Crystal record: Eu5B4P6 (P4/mbm)

The starting structure is that of Sm5B8Si2 (P4/mbm), with Sm replaced by Eu, Si replaced by P, and the B on one of its sites replaced by P.

VASP relaxed the atoms and the lattice in PBE+U, with PBE PAW potentials (B, P, Eu), a 520 eV cutoff, Gaussian smearing of 0.1 eV, U = 6 eV on Eu f and 3×3×4 k-points along the computed cell's own vectors. The spins are collinear and spin–orbit coupling is left out, so no moment has an orbital part. An atom's moment is the part within a sphere round it, so the atoms' moments needn't add up to the cell's. In a test, a search of spin orders like the one below ended with antiparallel spins for three in four known antiferromagnets, and with parallel ones for seven in eight ferromagnets.

Computing times, on virtual CPUs of a shared Intel Xeon server
Method | k-points | Work | Runs | Total CPU time
PBE+U (VASP) | 3×3×4 | 1 cell of 30 atoms, relaxed | 5 | 45 h
A total includes any relaxation, mostly from another method's geometry, and further runs for band edges, spin states, other properties or references, whose cells and meshes can differ.

A machine-learned potential finds that the relaxed structure, once disturbed, distorts and gains about 88 meV per atom or more. The PBE+U formation energy is against the pure elements, each relaxed by the same method, and has no fitted corrections. In a test on known compounds, such values lay typically 0.05 eV per atom from measured enthalpies, and over 0.18 in one case of ten. It doesn't show whether the crystal is stable against other compounds.

The crystal is tetragonal, P4/mbm (No. 127), with a = 8.561 Å, c = 8.143 Å. These and the sites are of the conventional cell, and the computed one has 30 atoms.

Element | Site | Position | Spin moment in PBE+U (μB)
B | 4g | 0.4342, 0.0658, 0 | −0.01
B | 4e | 0, 0, 0.1134 | −0.02
P | 8i | 0.2103, 0.0921, 0 | −0.02
P | 4h | 0.3434, 0.1566, 1/2 | −0.08
Eu | 8k | 0.1518, 0.3482, 0.2652 | 6.70
Eu | 2b | 0, 0, 1/2 | 6.74

Property | Method and value
Net spin moment of the 30-atom cell | PBE+U gives 69.62 μB
Formation energy | PBE+U gives −0.335 eV/atom
Volume | PBE+U gives 19.90 Å³ per atom

In PBE+U the state given has parallel spins, and no gap or one of under 0.1 eV. Its spins started with sizes of 7 μB on Eu. The crystal was first relaxed from a start with parallel spins, and two other patterns of signs were then tried at that geometry. The first state is the one given. The nearest other had antiparallel spins that don't cancel, with a net moment of 55.73 μB for this cell, and lay within 1 meV per atom of Eu of it, above or below. So small a difference leaves the true order open. The relaxation kept the symmetry of the atoms and their starting spins. Any distortions of under 0.02 Å were then averaged out.